Computed properties of NbNi6Ge (P-6m2)

This crystal was derived from NbNi6Ga (P-6m2) by replacing Ga by Ge.

Our DFT code relaxed the cell in r2SCAN, with our DFT code's soft PAW datasets, plane waves to 500 eV, Gaussian smearing of 0.1 eV. A copy was also relaxed with PBEsol (our DFT code).

Computing times, on virtual CPUs of a shared AMD EPYC server
Method | k-points | One run
r2SCAN (our DFT code) | 8×8×9 | 72 s on 1 CPU
PBEsol (our DFT code) | 8×8×9 | 58 s on 1 CPU
SCAN+rVV10 (VASP) | 8×8×9 | not given
r2SCAN+rVV10 (VASP) | 8×8×9 | not given
HSE06 (our DFT code) | 7×7×7 | 60 s on 6 CPUs
One run is the wall time to compute the 8-atom cell from scratch, at fixed geometry with those k-points, plus any analysis of its bands, orbitals and charges, which differs between methods.

The properties listed below are for a state with no moment on Ni. The resistivity is only the part that phonons cause in a perfect, ordered crystal, by the Boltzmann equation with harmonic phonons and no thermal expansion. In tests, half of 74 compounds measured 1.1 to 2 times r2SCAN's value, or 1.2 to 2.1 times PBEsol's, in part from their defects. A quarter measured more, carbides often several times as much, and a few about a third less than was computed. The mean over directions is the inverse of the mean conductivity, and is near a polycrystal's value.

The crystal is hexagonal (P-6m2). Its primitive cell in POSCAR format:
NbNi6Ge
1.0
5.0687 0 0
-2.5343 4.3896 0
0 0 4.1502
Ni Ge Nb
6 1 1
Direct
0.5011 0.4989 0
0.9978 0.4989 0
0.5011 0.0022 0
0.828 0.172 0.5
0.344 0.172 0.5
0.828 0.656 0.5
0.3333 0.6667 0.5
0 0 0

Formation energy (eV/atom): r2SCAN gives −0.175, PBEsol gives −0.255
Volume per atom (Å³): r2SCAN gives 11.54, PBEsol gives 11.44
Resistivity from phonons at 300 K (mean over directions), in μΩ cm: r2SCAN gives 19.8, PBEsol gives 19.7
Bulk modulus (GPa): PBEsol gives 224

It has no band gap in r2SCAN, and the states at the Fermi level are mainly Ni d. It has none in HSE06 either.

At 0 K, r2SCAN finds no imaginary vibration in a supercell of 96 atoms.